Relaxed structures: Y3Sc3Al2N8

A uniaxial stress strained Y3Sc3Al2N8 along [1-100]. Positive strain is tensile. The atoms and the rest of the lattice relaxed, so that the only stress is the imposed one.

Y3Sc3Al2N8 (R3m), relaxed in PBEsol:
{"group": "R3m", "cell": {"a": 3.211, "c": 62.386}, "sites": [["Al", "3a", 0, 0, 0.4985], ["Al", "3a", 0, 0, 0.7502], ["N", "3a", 0, 0, 0.0656], ["N", "3a", 0, 0, 0.183], ["N", "3a", 0, 0, 0.317], ["N", "3a", 0, 0, 0.4346], ["N", "3a", 0, 0, 0.5573], ["N", "3a", 0, 0, 0.6913], ["N", "3a", 0, 0, 0.814], ["N", "3a", 0, 0, 0.9371], ["Sc", "3a", 0, 0, 0.0042], ["Sc", "3a", 0, 0, 0.3786], ["Sc", "3a", 0, 0, 0.87], ["Y", "3a", 0, 0, 0.1243], ["Y", "3a", 0, 0, 0.2472], ["Y", "3a", 0, 0, 0.6271]]}

Y3Sc3Al2N8 (R3m), relaxed in r2SCAN:
{"group": "R3m", "cell": {"a": 3.227, "c": 62.82}, "sites": [["Al", "3a", 0, 0, 0.2498], ["Al", "3a", 0, 0, 0.5015], ["N", "3a", 0, 0, 0.0629], ["N", "3a", 0, 0, 0.186], ["N", "3a", 0, 0, 0.3086], ["N", "3a", 0, 0, 0.4427], ["N", "3a", 0, 0, 0.5654], ["N", "3a", 0, 0, 0.6831], ["N", "3a", 0, 0, 0.8171], ["N", "3a", 0, 0, 0.9343], ["Sc", "3a", 0, 0, 0.13], ["Sc", "3a", 0, 0, 0.6214], ["Sc", "3a", 0, 0, 0.9958], ["Y", "3a", 0, 0, 0.373], ["Y", "3a", 0, 0, 0.7528], ["Y", "3a", 0, 0, 0.8757]]}

Y3Sc3Al2N8 (R3m), relaxed in r2SCAN+D3(BJ)-ATM:
{"group": "R3m", "cell": {"a": 3.219, "c": 62.675}, "sites": [["Al", "3a", 0, 0, 0.2498], ["Al", "3a", 0, 0, 0.5015], ["N", "3a", 0, 0, 0.0629], ["N", "3a", 0, 0, 0.1859], ["N", "3a", 0, 0, 0.3086], ["N", "3a", 0, 0, 0.4428], ["N", "3a", 0, 0, 0.5654], ["N", "3a", 0, 0, 0.683], ["N", "3a", 0, 0, 0.8171], ["N", "3a", 0, 0, 0.9343], ["Sc", "3a", 0, 0, 0.13], ["Sc", "3a", 0, 0, 0.6213], ["Sc", "3a", 0, 0, 0.9958], ["Y", "3a", 0, 0, 0.3729], ["Y", "3a", 0, 0, 0.7529], ["Y", "3a", 0, 0, 0.8757]]}

Y3Sc3Al2N8 (R3m), relaxed in HISS:
{"group": "R3m", "cell": {"a": 3.21, "c": 62.528}, "sites": [["Al", "3a", 0, 0, 0.4984], ["Al", "3a", 0, 0, 0.7503], ["N", "3a", 0, 0, 0.0657], ["N", "3a", 0, 0, 0.1829], ["N", "3a", 0, 0, 0.3169], ["N", "3a", 0, 0, 0.4347], ["N", "3a", 0, 0, 0.5573], ["N", "3a", 0, 0, 0.6914], ["N", "3a", 0, 0, 0.814], ["N", "3a", 0, 0, 0.9371], ["Sc", "3a", 0, 0, 0.0042], ["Sc", "3a", 0, 0, 0.3787], ["Sc", "3a", 0, 0, 0.87], ["Y", "3a", 0, 0, 0.1243], ["Y", "3a", 0, 0, 0.2471], ["Y", "3a", 0, 0, 0.627]]}

Y3Sc3Al2N8 (R3m), -1.5% uniaxial strain along [1-100], relaxed in HSE06:
{"group": "Cm", "cell": {"a": 5.493, "b": 3.239, "c": 20.983, "beta": 94.62}, "sites": [["Al", "2a", 0.0018, 0.5, 0.4953], ["Al", "2a", 0.2481, 0.5, 0.2508], ["N", "2a", 0.0575, 0, 0.1971], ["N", "2a", 0.0653, 0.5, 0.6719], ["N", "2a", 0.1845, 0.5, 0.0741], ["N", "2a", 0.1924, 0, 0.5489], ["N", "2a", 0.3117, 0, 0.9506], ["N", "2a", 0.3121, 0.5, 0.442], ["N", "2a", 0.4378, 0, 0.3041], ["N", "2a", 0.4385, 0.5, 0.8113], ["Sc", "2a", 0.3715, 0, 0.136], ["Sc", "2a", 0.3782, 0.5, 0.61], ["Sc", "2a", 0.4985, 0.5, 0.0125], ["Y", "2a", 0.125, 0, 0.373], ["Y", "2a", 0.1254, 0.5, 0.881], ["Y", "2a", 0.2516, 0, 0.7415]]}

Y3Sc3Al2N8 (R3m), -1.5% uniaxial strain along [1-100], relaxed in r2SCAN:
{"group": "Cm", "cell": {"a": 5.505, "b": 3.246, "c": 21.053, "beta": 94.63}, "sites": [["Al", "2a", 0.0021, 0.5, 0.4954], ["Al", "2a", 0.2479, 0.5, 0.2506], ["N", "2a", 0.0572, 0, 0.1972], ["N", "2a", 0.0654, 0.5, 0.6718], ["N", "2a", 0.1844, 0.5, 0.0741], ["N", "2a", 0.1926, 0, 0.5488], ["N", "2a", 0.3118, 0, 0.9508], ["N", "2a", 0.3121, 0.5, 0.4422], ["N", "2a", 0.4377, 0, 0.3038], ["N", "2a", 0.4386, 0.5, 0.8113], ["Sc", "2a", 0.3712, 0, 0.1359], ["Sc", "2a", 0.3784, 0.5, 0.61], ["Sc", "2a", 0.4985, 0.5, 0.0126], ["Y", "2a", 0.1249, 0, 0.373], ["Y", "2a", 0.1255, 0.5, 0.8812], ["Y", "2a", 0.2517, 0, 0.7415]]}

Y3Sc3Al2N8 (R3m), -1.5% uniaxial strain along [1-100], relaxed in HISS:
{"group": "Cm", "cell": {"a": 5.477, "b": 3.23, "c": 20.952, "beta": 94.6}, "sites": [["Al", "2a", 0.0019, 0.5, 0.4952], ["Al", "2a", 0.248, 0.5, 0.2508], ["N", "2a", 0.057, 0, 0.1972], ["N", "2a", 0.0656, 0.5, 0.6718], ["N", "2a", 0.1843, 0.5, 0.0742], ["N", "2a", 0.1929, 0, 0.5488], ["N", "2a", 0.3116, 0, 0.9507], ["N", "2a", 0.312, 0.5, 0.4419], ["N", "2a", 0.438, 0, 0.3041], ["N", "2a", 0.4386, 0.5, 0.8112], ["Sc", "2a", 0.3711, 0, 0.1361], ["Sc", "2a", 0.3786, 0.5, 0.6099], ["Sc", "2a", 0.4982, 0.5, 0.0125], ["Y", "2a", 0.125, 0, 0.373], ["Y", "2a", 0.1253, 0.5, 0.881], ["Y", "2a", 0.2518, 0, 0.7414]]}

Y3Sc3Al2N8 (R3m), -0.75% uniaxial strain along [1-100], relaxed in HSE06:
{"group": "Cm", "cell": {"a": 5.535, "b": 3.229, "c": 20.966, "beta": 94.84}, "sites": [["Al", "2a", 0.0001, 0.5, 0.4953], ["Al", "2a", 0.2492, 0.5, 0.2508], ["N", "2a", 0.0614, 0.5, 0.6719], ["N", "2a", 0.0615, 0, 0.1971], ["N", "2a", 0.1878, 0, 0.5489], ["N", "2a", 0.1879, 0.5, 0.0741], ["N", "2a", 0.313, 0.5, 0.4419], ["N", "2a", 0.3142, 0, 0.9506], ["N", "2a", 0.4363, 0, 0.3041], ["N", "2a", 0.4378, 0.5, 0.8113], ["Sc", "2a", 0.0013, 0, 0.0125], ["Sc", "2a", 0.3742, 0.5, 0.61], ["Sc", "2a", 0.375, 0, 0.136], ["Y", "2a", 0.1247, 0, 0.373], ["Y", "2a", 0.1262, 0.5, 0.881], ["Y", "2a", 0.2495, 0, 0.7415]]}

Y3Sc3Al2N8 (R3m), -0.75% uniaxial strain along [1-100], relaxed in PBEsol:
{"group": "Cm", "cell": {"a": 5.52, "b": 3.22, "c": 20.896, "beta": 94.9}, "sites": [["Al", "2a", 0.0001, 0.5, 0.4955], ["Al", "2a", 0.2492, 0.5, 0.2505], ["N", "2a", 0.0609, 0.5, 0.6719], ["N", "2a", 0.0619, 0, 0.1968], ["N", "2a", 0.1873, 0, 0.5491], ["N", "2a", 0.1882, 0.5, 0.074], ["N", "2a", 0.3132, 0.5, 0.442], ["N", "2a", 0.3146, 0, 0.9509], ["N", "2a", 0.436, 0, 0.3039], ["N", "2a", 0.4378, 0.5, 0.8114], ["Sc", "2a", 0.0016, 0, 0.0125], ["Sc", "2a", 0.3738, 0.5, 0.6101], ["Sc", "2a", 0.3753, 0, 0.1357], ["Y", "2a", 0.1246, 0, 0.373], ["Y", "2a", 0.1264, 0.5, 0.8812], ["Y", "2a", 0.2492, 0, 0.7416]]}

Y3Sc3Al2N8 (R3m), -0.75% uniaxial strain along [1-100], relaxed in r2SCAN:
{"group": "Cm", "cell": {"a": 5.547, "b": 3.237, "c": 21.036, "beta": 94.84}, "sites": [["Al", "2a", 0.0003, 0.5, 0.4954], ["Al", "2a", 0.249, 0.5, 0.2506], ["N", "2a", 0.0614, 0, 0.1972], ["N", "2a", 0.0614, 0.5, 0.6718], ["N", "2a", 0.1878, 0.5, 0.0741], ["N", "2a", 0.1879, 0, 0.5488], ["N", "2a", 0.313, 0.5, 0.4422], ["N", "2a", 0.3143, 0, 0.9508], ["N", "2a", 0.4362, 0, 0.3038], ["N", "2a", 0.4379, 0.5, 0.8113], ["Sc", "2a", 0.0013, 0, 0.0126], ["Sc", "2a", 0.3743, 0.5, 0.6099], ["Sc", "2a", 0.3749, 0, 0.1359], ["Y", "2a", 0.1246, 0, 0.373], ["Y", "2a", 0.1263, 0.5, 0.8811], ["Y", "2a", 0.2495, 0, 0.7415]]}

Y3Sc3Al2N8 (R3m), -0.75% uniaxial strain along [1-100], relaxed in HISS:
{"group": "Cm", "cell": {"a": 5.519, "b": 3.22, "c": 20.937, "beta": 94.82}, "sites": [["Al", "2a", 0.0002, 0.5, 0.4952], ["Al", "2a", 0.2492, 0.5, 0.2508], ["N", "2a", 0.0613, 0, 0.1972], ["N", "2a", 0.0615, 0.5, 0.6718], ["N", "2a", 0.1878, 0.5, 0.0742], ["N", "2a", 0.188, 0, 0.5488], ["N", "2a", 0.3129, 0.5, 0.4419], ["N", "2a", 0.3142, 0, 0.9507], ["N", "2a", 0.4364, 0, 0.3041], ["N", "2a", 0.4378, 0.5, 0.8112], ["Sc", "2a", 0.0012, 0, 0.0125], ["Sc", "2a", 0.3743, 0.5, 0.6098], ["Sc", "2a", 0.3749, 0, 0.1361], ["Y", "2a", 0.1247, 0, 0.373], ["Y", "2a", 0.1262, 0.5, 0.881], ["Y", "2a", 0.2495, 0, 0.7414]]}

Y3Sc3Al2N8 (R3m), +0.75% uniaxial strain along [1-100], relaxed in HSE06:
{"group": "Cm", "cell": {"a": 5.618, "b": 3.21, "c": 20.943, "beta": 95.36}, "sites": [["Al", "2a", 0.0033, 0.5, 0.5047], ["Al", "2a", 0.2487, 0, 0.7492], ["N", "2a", 0.0637, 0, 0.1887], ["N", "2a", 0.067, 0.5, 0.6958], ["N", "2a", 0.1804, 0.5, 0.0494], ["N", "2a", 0.185, 0, 0.5581], ["N", "2a", 0.3051, 0, 0.9259], ["N", "2a", 0.322, 0.5, 0.4511], ["N", "2a", 0.4299, 0.5, 0.8029], ["N", "2a", 0.4469, 0, 0.3281], ["Sc", "2a", 0.1177, 0.5, 0.864], ["Sc", "2a", 0.1342, 0, 0.39], ["Sc", "2a", 0.4929, 0.5, 0.9876], ["Y", "2a", 0.2552, 0.5, 0.2585], ["Y", "2a", 0.3721, 0, 0.119], ["Y", "2a", 0.376, 0.5, 0.627]]}

Y3Sc3Al2N8 (R3m), +0.75% uniaxial strain along [1-100], relaxed in PBEsol:
{"group": "Cm", "cell": {"a": 5.604, "b": 3.203, "c": 20.863, "beta": 95.32}, "sites": [["Al", "2a", 0.0031, 0.5, 0.5045], ["Al", "2a", 0.2489, 0, 0.7495], ["N", "2a", 0.0635, 0, 0.1886], ["N", "2a", 0.0668, 0.5, 0.696], ["N", "2a", 0.1806, 0.5, 0.0492], ["N", "2a", 0.1851, 0, 0.5581], ["N", "2a", 0.3054, 0, 0.926], ["N", "2a", 0.3214, 0.5, 0.4508], ["N", "2a", 0.4305, 0.5, 0.8033], ["N", "2a", 0.4465, 0, 0.3281], ["Sc", "2a", 0.1181, 0.5, 0.8643], ["Sc", "2a", 0.1338, 0, 0.3899], ["Sc", "2a", 0.4932, 0.5, 0.9875], ["Y", "2a", 0.2549, 0.5, 0.2584], ["Y", "2a", 0.3722, 0, 0.1188], ["Y", "2a", 0.376, 0.5, 0.627]]}

Y3Sc3Al2N8 (R3m), +0.75% uniaxial strain along [1-100], relaxed in r2SCAN:
{"group": "Cm", "cell": {"a": 5.631, "b": 3.217, "c": 21.013, "beta": 95.35}, "sites": [["Al", "2a", 0.0034, 0.5, 0.5046], ["Al", "2a", 0.2486, 0, 0.7494], ["N", "2a", 0.0637, 0, 0.1887], ["N", "2a", 0.0671, 0.5, 0.6961], ["N", "2a", 0.1804, 0.5, 0.0492], ["N", "2a", 0.1849, 0, 0.5579], ["N", "2a", 0.305, 0, 0.9259], ["N", "2a", 0.3222, 0.5, 0.4512], ["N", "2a", 0.4298, 0.5, 0.8029], ["N", "2a", 0.447, 0, 0.3281], ["Sc", "2a", 0.1176, 0.5, 0.8641], ["Sc", "2a", 0.1343, 0, 0.39], ["Sc", "2a", 0.4929, 0.5, 0.9875], ["Y", "2a", 0.2552, 0.5, 0.2585], ["Y", "2a", 0.3721, 0, 0.1189], ["Y", "2a", 0.376, 0.5, 0.627]]}

Y3Sc3Al2N8 (R3m), +0.75% uniaxial strain along [1-100], relaxed in HISS:
{"group": "Cm", "cell": {"a": 5.602, "b": 3.201, "c": 20.917, "beta": 95.37}, "sites": [["Al", "2a", 0.0033, 0.5, 0.5048], ["Al", "2a", 0.2487, 0, 0.7492], ["N", "2a", 0.0637, 0, 0.1888], ["N", "2a", 0.0671, 0.5, 0.6958], ["N", "2a", 0.1803, 0.5, 0.0494], ["N", "2a", 0.1849, 0, 0.5582], ["N", "2a", 0.3049, 0, 0.9258], ["N", "2a", 0.3223, 0.5, 0.4512], ["N", "2a", 0.4296, 0.5, 0.8028], ["N", "2a", 0.447, 0, 0.3281], ["Sc", "2a", 0.1174, 0.5, 0.8639], ["Sc", "2a", 0.1345, 0, 0.3901], ["Sc", "2a", 0.4928, 0.5, 0.9875], ["Y", "2a", 0.2553, 0.5, 0.2586], ["Y", "2a", 0.3721, 0, 0.119], ["Y", "2a", 0.376, 0.5, 0.627]]}

Y3Sc3Al2N8 (R3m), +1.5% uniaxial strain along [1-100], relaxed in HSE06:
{"group": "Cm", "cell": {"a": 5.66, "b": 3.201, "c": 20.937, "beta": 95.66}, "sites": [["Al", "2a", 0.0049, 0.5, 0.5047], ["Al", "2a", 0.2478, 0, 0.7492], ["N", "2a", 0.0644, 0, 0.1887], ["N", "2a", 0.0687, 0.5, 0.6957], ["N", "2a", 0.1777, 0.5, 0.0495], ["N", "2a", 0.1838, 0, 0.5582], ["N", "2a", 0.3015, 0, 0.926], ["N", "2a", 0.3271, 0.5, 0.451], ["N", "2a", 0.4255, 0.5, 0.803], ["N", "2a", 0.4511, 0, 0.328], ["Sc", "2a", 0.1141, 0.5, 0.864], ["Sc", "2a", 0.1383, 0, 0.39], ["Sc", "2a", 0.49, 0.5, 0.9876], ["Y", "2a", 0.2575, 0.5, 0.2585], ["Y", "2a", 0.3713, 0, 0.119], ["Y", "2a", 0.3763, 0.5, 0.627]]}

Y3Sc3Al2N8 (R3m), +1.5% uniaxial strain along [1-100], relaxed in PBEsol:
{"group": "Cm", "cell": {"a": 5.645, "b": 3.194, "c": 20.85, "beta": 95.57}, "sites": [["Al", "2a", 0.0048, 0.5, 0.5045], ["Al", "2a", 0.2479, 0, 0.7495], ["N", "2a", 0.0642, 0, 0.1886], ["N", "2a", 0.0684, 0.5, 0.696], ["N", "2a", 0.1781, 0.5, 0.0492], ["N", "2a", 0.1841, 0, 0.5581], ["N", "2a", 0.3021, 0, 0.9261], ["N", "2a", 0.326, 0.5, 0.4507], ["N", "2a", 0.4265, 0.5, 0.8034], ["N", "2a", 0.4503, 0, 0.328], ["Sc", "2a", 0.1148, 0.5, 0.8643], ["Sc", "2a", 0.1376, 0, 0.3898], ["Sc", "2a", 0.4906, 0.5, 0.9875], ["Y", "2a", 0.257, 0.5, 0.2584], ["Y", "2a", 0.3714, 0, 0.1188], ["Y", "2a", 0.3763, 0.5, 0.627]]}

Y3Sc3Al2N8 (R3m), +1.5% uniaxial strain along [1-100], relaxed in r2SCAN:
{"group": "Cm", "cell": {"a": 5.673, "b": 3.208, "c": 21.006, "beta": 95.64}, "sites": [["Al", "2a", 0.0051, 0.5, 0.5046], ["Al", "2a", 0.2476, 0, 0.7494], ["N", "2a", 0.0644, 0, 0.1887], ["N", "2a", 0.0689, 0.5, 0.6961], ["N", "2a", 0.1776, 0.5, 0.0493], ["N", "2a", 0.1837, 0, 0.558], ["N", "2a", 0.3013, 0, 0.926], ["N", "2a", 0.3274, 0.5, 0.4511], ["N", "2a", 0.4252, 0.5, 0.8029], ["N", "2a", 0.4512, 0, 0.3281], ["Sc", "2a", 0.1139, 0.5, 0.8641], ["Sc", "2a", 0.1385, 0, 0.39], ["Sc", "2a", 0.49, 0.5, 0.9875], ["Y", "2a", 0.2576, 0.5, 0.2585], ["Y", "2a", 0.3713, 0, 0.1189], ["Y", "2a", 0.3763, 0.5, 0.627]]}

Y3Sc3Al2N8 (R3m), +1.5% uniaxial strain along [1-100], relaxed in r2SCAN+D3(BJ)-ATM:
{"group": "Cm", "cell": {"a": 5.659, "b": 3.201, "c": 20.954, "beta": 95.6}, "sites": [["Al", "2a", 0.005, 0.5, 0.5046], ["Al", "2a", 0.2477, 0, 0.7494], ["N", "2a", 0.0644, 0, 0.1887], ["N", "2a", 0.0687, 0.5, 0.6961], ["N", "2a", 0.1778, 0.5, 0.0492], ["N", "2a", 0.1838, 0, 0.5579], ["N", "2a", 0.3016, 0, 0.9259], ["N", "2a", 0.327, 0.5, 0.4512], ["N", "2a", 0.4256, 0.5, 0.8029], ["N", "2a", 0.4509, 0, 0.3282], ["Sc", "2a", 0.1142, 0.5, 0.8641], ["Sc", "2a", 0.1382, 0, 0.3901], ["Sc", "2a", 0.4902, 0.5, 0.9874], ["Y", "2a", 0.2574, 0.5, 0.2585], ["Y", "2a", 0.3713, 0, 0.1188], ["Y", "2a", 0.3763, 0.5, 0.627]]}

Y3Sc3Al2N8 (R3m), +1.5% uniaxial strain along [1-100], relaxed in HISS:
{"group": "Cm", "cell": {"a": 5.644, "b": 3.191, "c": 20.912, "beta": 95.67}, "sites": [["Al", "2a", 0.005, 0.5, 0.5048], ["Al", "2a", 0.2478, 0, 0.7492], ["N", "2a", 0.0645, 0, 0.1888], ["N", "2a", 0.0689, 0.5, 0.6957], ["N", "2a", 0.1775, 0.5, 0.0494], ["N", "2a", 0.1837, 0, 0.5582], ["N", "2a", 0.3012, 0, 0.9259], ["N", "2a", 0.3276, 0.5, 0.4511], ["N", "2a", 0.425, 0.5, 0.8029], ["N", "2a", 0.4514, 0, 0.3281], ["Sc", "2a", 0.1137, 0.5, 0.8639], ["Sc", "2a", 0.1388, 0, 0.3901], ["Sc", "2a", 0.4897, 0.5, 0.9875], ["Y", "2a", 0.2577, 0.5, 0.2585], ["Y", "2a", 0.3712, 0, 0.119], ["Y", "2a", 0.3763, 0.5, 0.627]]}

Y3Sc3Al2N8 (R3m), +1.5% uniaxial strain along [1-100], other dimensions held, relaxed in HSE06:
{"group": "Cm", "cell": {"a": 5.66, "b": 3.22, "c": 20.955, "beta": 95.17}, "sites": [["Al", "2a", 0.0033, 0.5, 0.5047], ["Al", "2a", 0.2488, 0, 0.7492], ["N", "2a", 0.0638, 0, 0.1887], ["N", "2a", 0.0673, 0.5, 0.6957], ["N", "2a", 0.1799, 0.5, 0.0495], ["N", "2a", 0.1848, 0, 0.5582], ["N", "2a", 0.3044, 0, 0.926], ["N", "2a", 0.3229, 0.5, 0.451], ["N", "2a", 0.4292, 0.5, 0.803], ["N", "2a", 0.4477, 0, 0.3279], ["Sc", "2a", 0.1172, 0.5, 0.864], ["Sc", "2a", 0.1349, 0, 0.3899], ["Sc", "2a", 0.4924, 0.5, 0.9876], ["Y", "2a", 0.2556, 0.5, 0.2584], ["Y", "2a", 0.3719, 0, 0.119], ["Y", "2a", 0.3761, 0.5, 0.6269]]}

Y3Sc3Al2N8 (R3m), +1.5% uniaxial strain along [1-100], other dimensions held, relaxed in PBEsol:
{"group": "Cm", "cell": {"a": 5.645, "b": 3.211, "c": 20.88, "beta": 95.17}, "sites": [["Al", "2a", 0.0034, 0.5, 0.5045], ["Al", "2a", 0.2488, 0, 0.7495], ["N", "2a", 0.0637, 0, 0.1886], ["N", "2a", 0.0672, 0.5, 0.6959], ["N", "2a", 0.1799, 0.5, 0.0493], ["N", "2a", 0.1849, 0, 0.5582], ["N", "2a", 0.3046, 0, 0.9261], ["N", "2a", 0.3225, 0.5, 0.4507], ["N", "2a", 0.4296, 0.5, 0.8034], ["N", "2a", 0.4474, 0, 0.3279], ["Sc", "2a", 0.1174, 0.5, 0.8644], ["Sc", "2a", 0.1346, 0, 0.3898], ["Sc", "2a", 0.4926, 0.5, 0.9876], ["Y", "2a", 0.2554, 0.5, 0.2584], ["Y", "2a", 0.372, 0, 0.1188], ["Y", "2a", 0.3761, 0.5, 0.627]]}

Y3Sc3Al2N8 (R3m), +1.5% uniaxial strain along [1-100], other dimensions held, relaxed in r2SCAN:
{"group": "Cm", "cell": {"a": 5.673, "b": 3.227, "c": 21.026, "beta": 95.16}, "sites": [["Al", "2a", 0.0035, 0.5, 0.5046], ["Al", "2a", 0.2487, 0, 0.7494], ["N", "2a", 0.0638, 0, 0.1887], ["N", "2a", 0.0674, 0.5, 0.696], ["N", "2a", 0.1798, 0.5, 0.0494], ["N", "2a", 0.1847, 0, 0.558], ["N", "2a", 0.3043, 0, 0.926], ["N", "2a", 0.3231, 0.5, 0.4511], ["N", "2a", 0.4289, 0.5, 0.803], ["N", "2a", 0.4478, 0, 0.328], ["Sc", "2a", 0.117, 0.5, 0.8641], ["Sc", "2a", 0.135, 0, 0.3899], ["Sc", "2a", 0.4923, 0.5, 0.9875], ["Y", "2a", 0.2556, 0.5, 0.2584], ["Y", "2a", 0.3719, 0, 0.1189], ["Y", "2a", 0.3761, 0.5, 0.627]]}

Y3Sc3Al2N8 (R3m), +1.5% uniaxial strain along [1-100], other dimensions held, relaxed in HISS:
{"group": "Cm", "cell": {"a": 5.644, "b": 3.21, "c": 20.927, "beta": 95.16}, "sites": [["Al", "2a", 0.0033, 0.5, 0.5048], ["Al", "2a", 0.2489, 0, 0.7492], ["N", "2a", 0.0638, 0, 0.1888], ["N", "2a", 0.0674, 0.5, 0.6957], ["N", "2a", 0.1798, 0.5, 0.0495], ["N", "2a", 0.1847, 0, 0.5582], ["N", "2a", 0.3042, 0, 0.9259], ["N", "2a", 0.3232, 0.5, 0.451], ["N", "2a", 0.4289, 0.5, 0.8029], ["N", "2a", 0.4478, 0, 0.328], ["Sc", "2a", 0.1169, 0.5, 0.8639], ["Sc", "2a", 0.1351, 0, 0.39], ["Sc", "2a", 0.4922, 0.5, 0.9876], ["Y", "2a", 0.2557, 0.5, 0.2585], ["Y", "2a", 0.3719, 0, 0.119], ["Y", "2a", 0.3761, 0.5, 0.627]]}
